Relaxed structures: Sc2IrCrO8

The amount of Cl in Sc2IrCrO8 was varied, by putting it in place of one O atom (next to 1 Cr and 2 Sc) in cells of 24 and 12 atoms. In each cell the atoms and the lattice relaxed.

Sc2IrCrO8 (Cmmm), spin-polarized, relaxed in optPBE-vdW (VASP):
{"group": "Cmmm", "cell": {"a": 6.535, "b": 6.727, "c": 6.243}, "sites": [["Cr", "2b", 0, 0.5, 0], ["Ir", "2c", 0, 0.5, 0.5], ["O", "4g", 0.2176, 0, 0], ["O", "4h", 0.2068, 0, 0.5], ["O", "8n", 0, 0.3184, 0.2426], ["Sc", "4k", 0, 0, 0.2451]]}

Cl substituting for O (next to 1 Cr and 2 Sc) in Sc2IrCrO8 (Cmmm), 6.25% Cl, spin-polarized, relaxed in r2SCAN (our DFT code):
{"group": "Imm2", "cell": {"a": 6.616, "b": 12.482, "c": 6.689}, "sites": [["Cl", "2a", 0, 0, 0.7823], ["Cr", "2a", 0, 0, 0.4455], ["Cr", "2b", 0, 0.5, 0.5073], ["Ir", "4d", 0, 0.2509, 0.5077], ["O", "2a", 0, 0, 0.189], ["O", "2b", 0, 0.5, 0.2199], ["O", "2b", 0, 0.5, 0.7878], ["O", "4d", 0, 0.2458, 0.7902], ["O", "4d", 0, 0.2632, 0.2198], ["O", "8e", 0.18, 0.1218, 0.4773], ["O", "8e", 0.1827, 0.3759, 0.514], ["Sc", "4d", 0, 0.1402, 0.032], ["Sc", "4d", 0, 0.3824, 0.0016]]}

Cl substituting for O (next to 1 Cr and 2 Sc) in Sc2IrCrO8 (Cmmm), 6.25% Cl, spin-polarized, relaxed in PBEsol (our DFT code) (doubtful):
{"group": "Imm2", "cell": {"a": 6.593, "b": 12.345, "c": 6.697}, "sites": [["Cl", "2a", 0, 0, 0.2168], ["Cr", "2a", 0, 0, 0.5552], ["Cr", "2b", 0, 0.5, 0.5117], ["Ir", "4d", 0, 0.2514, 0.4925], ["O", "2a", 0, 0, 0.8098], ["O", "2b", 0, 0.5, 0.2069], ["O", "2b", 0, 0.5, 0.7746], ["O", "4d", 0, 0.246, 0.2041], ["O", "4d", 0, 0.2647, 0.781], ["O", "8e", 0.1772, 0.1208, 0.5192], ["O", "8e", 0.1799, 0.3798, 0.4836], ["Sc", "4d", 0, 0.1409, 0.9676], ["Sc", "4d", 0, 0.3803, 0.0119]]}

Cl substituting for O (next to 1 Cr and 2 Sc) in Sc2IrCrO8 (Cmmm), 6.25% Cl, spin-polarized, relaxed in optPBE-vdW (VASP) (doubtful):
{"group": "Imm2", "cell": {"a": 6.687, "b": 12.544, "c": 6.791}, "sites": [["Cl", "2a", 0, 0, 0.7835], ["Cr", "2a", 0, 0, 0.445], ["Cr", "2b", 0, 0.5, 0.4896], ["Ir", "4d", 0, 0.2513, 0.5073], ["O", "2a", 0, 0, 0.1913], ["O", "2b", 0, 0.5, 0.2269], ["O", "2b", 0, 0.5, 0.7932], ["O", "4d", 0, 0.2464, 0.7969], ["O", "4d", 0, 0.2642, 0.2177], ["O", "8e", 0.1785, 0.12, 0.4803], ["O", "8e", 0.181, 0.3802, 0.5166], ["Sc", "4d", 0, 0.1405, 0.0319], ["Sc", "4d", 0, 0.3803, 0.9877]]}

Cl substituting for O (next to 1 Cr and 2 Sc) in Sc2IrCrO8 (Cmmm), 12.5% Cl, spin-polarized, relaxed in r2SCAN (our DFT code) (doubtful):
12
Lattice="3.5038 -3.304 0 3.5038 3.304 0 0 0 6.2272" pbc="T T T"
Cl 1.535 0 0
Cr 3.835 0 0
O 5.626 0 0
O 3.547 -1.197 1.542
O 3.547 1.197 1.542
Sc 6.79 0 1.657
O 1.46 0 3.114
Ir 3.4 0 3.114
O 5.432 0 3.114
Sc 6.79 0 4.57
O 3.547 -1.197 4.685
O 3.547 1.197 4.685

Cl substituting for O (next to 1 Cr and 2 Sc) in Sc2IrCrO8 (Cmmm), 12.5% Cl, spin-polarized, relaxed in PBEsol (our DFT code) (doubtful):
12
Lattice="3.4834 -3.276 0 3.4834 3.276 0 0 0 6.1899" pbc="T T T"
Cl 1.526 0 0
Cr 3.829 0 0
O 5.578 0 0
O 3.527 -1.172 1.489
O 3.527 1.172 1.489
Sc 6.773 0 1.663
O 1.406 0 3.095
Ir 3.38 0 3.095
O 5.394 0 3.095
Sc 6.773 0 4.527
O 3.527 -1.172 4.701
O 3.527 1.172 4.701
